Relaxed structures: Cr2Nb2C3Si

The amount of Mn in Cr2Nb2C3Si was varied, by putting it in place of one Cr atom (site 2 of 4) in cells of 48 and 16 atoms. In each cell the atoms and the lattice relaxed.

Mn substituting for Cr (site 2 of 4) in Cr2Nb2C3Si (P3m1), 8.33% Mn, spin-polarized, relaxed in r2SCAN:
{"group": "P31m", "cell": {"a": 5.341, "c": 22.234}, "sites": [["C", "1a", 0, 0, 0.6089], ["C", "1a", 0, 0, 0.9016], ["C", "2b", "1/3", "2/3", 0.609], ["C", "2b", "1/3", "2/3", 0.9017], ["C", "3c", 0, 0.3327, 0.1122], ["C", "3c", 0, 0.3333, 0.3867], ["C", "3c", 0, 0.6647, 0.0063], ["C", "3c", 0, 0.6667, 0.4915], ["Cr", "1a", 0, 0, 0.4395], ["Cr", "2b", "1/3", "2/3", 0.0535], ["Cr", "2b", "1/3", "2/3", 0.4395], ["Cr", "3c", 0, 0.3315, 0.9548], ["Cr", "3c", 0, 0.6664, 0.1536], ["Mn", "1a", 0, 0, 0.0557], ["Nb", "3c", 0, 0.3333, 0.5492], ["Nb", "3c", 0, 0.6664, 0.3327], ["Nb", "3c", 0, 0.6666, 0.8472], ["Nb", "3c", 0, 0.6667, 0.6654], ["Si", "1a", 0, 0, 0.2392], ["Si", "2b", "1/3", "2/3", 0.2394], ["Si", "3c", 0, 0.3335, 0.7568]]}

Mn substituting for Cr (site 2 of 4) in Cr2Nb2C3Si (P3m1), 8.33% Mn, spin-polarized, relaxed in PBEsol (doubtful):
{"group": "P31m", "cell": {"a": 5.266, "c": 21.906}, "sites": [["C", "1a", 0, 0, 0.6075], ["C", "1a", 0, 0, 0.9077], ["C", "2b", "1/3", "2/3", 0.6075], ["C", "2b", "1/3", "2/3", 0.9075], ["C", "3c", 0, 0.3332, 0.3864], ["C", "3c", 0, 0.3341, 0.1118], ["C", "3c", 0, 0.6666, 0.4874], ["C", "3c", 0, 0.6672, 0.0094], ["Cr", "1a", 0, 0, 0.436], ["Cr", "2b", "1/3", "2/3", 0.0573], ["Cr", "2b", "1/3", "2/3", 0.4362], ["Cr", "3c", 0, 0.3306, 0.958], ["Cr", "3c", 0, 0.6698, 0.1504], ["Mn", "1a", 0, 0, 0.0594], ["Nb", "3c", 0, 0.3333, 0.5474], ["Nb", "3c", 0, 0.6664, 0.3308], ["Nb", "3c", 0, 0.6665, 0.851], ["Nb", "3c", 0, 0.6666, 0.6643], ["Si", "1a", 0, 0, 0.2355], ["Si", "2b", "1/3", "2/3", 0.2356], ["Si", "3c", 0, 0.3326, 0.7583]]}

Mn substituting for Cr (site 2 of 4) in Cr2Nb2C3Si (P3m1), 25% Mn, spin-polarized, relaxed in r2SCAN:
16
Lattice="3.0777 0 0 -1.5389 2.6654 0 0 0 22.3186" pbc="T T T"
Cr 0 1.777 1
C 1.539 0.888 2.206
Nb 0 0 3.422
Si 0 1.777 5.441
Nb 0 0 7.481
C 1.539 0.888 8.738
Nb 0 1.777 10.068
C 0 0 11.356
Cr 1.539 0.888 12.511
C 0 1.777 13.683
Nb 0 0 14.893
Si 1.539 0.888 16.969
Cr 0 0 18.869
C 0 1.777 19.813
Mn 1.539 0.888 21.069
C 0 0 22.191

Mn substituting for Cr (site 2 of 4) in Cr2Nb2C3Si (P3m1), 25% Mn, spin-polarized, relaxed in PBEsol:
16
Lattice="3.0376 0 0 -1.5188 2.6307 0 0 0 21.8216" pbc="T T T"
Cr 0 1.754 0.895
C 1.519 0.877 1.996
Nb 0 0 3.233
Si 0 1.754 5.266
Nb 0 0 7.328
C 1.519 0.877 8.575
Nb 0 1.754 9.892
C 0 0 11.207
Cr 1.519 0.877 12.332
C 0 1.754 13.424
Nb 0 0 14.653
Si 1.519 0.877 16.717
Cr 0 0 18.477
C 0 1.754 19.364
Mn 1.519 0.877 20.536
C 0 0 21.589

Mn substituting for Cr (site 2 of 4) in Cr2Nb2C3Si (P3m1), 25% Mn, spin-polarized, relaxed in HSE06:
16
Lattice="3.0845 0 0 -1.5423 2.6713 0 0 0 22.3731" pbc="T T T"
Cr 0 1.781 1.048
C 1.542 0.89 2.297
Nb 0 0 3.463
Si 0 1.781 5.488
Nb 0 0 7.518
C 1.542 0.89 8.753
Nb 0 1.781 10.064
C 0 0 11.331
Cr 1.542 0.89 12.495
C 0 1.781 13.693
Nb 0 0 14.867
Si 1.542 0.89 16.922
Cr 0 0 18.917
C 0 1.781 19.853
Mn 1.542 0.89 21.16
C 0 0 22.303
